Relaxed structures: NbTiSiGe

In NbTiSiGe, every Ti atom was replaced by V, Hf or Ta. Each began in the structure of NbTiSiGe, and the atoms and the lattice relaxed within its symmetry.

NbHfSiGe (Pmmm), held on the lattice of NbTiSiGe, relaxed in PBE (VASP):
{"group": "Pmmm", "cell": {"a": 3.639, "b": 3.801, "c": 4.624}, "sites": [["Ge", "1g", 0, 0.5, 0.5], ["Hf", "1a", 0, 0, 0], ["Nb", "1d", 0.5, 0, 0.5], ["Si", "1f", 0.5, 0.5, 0]]}
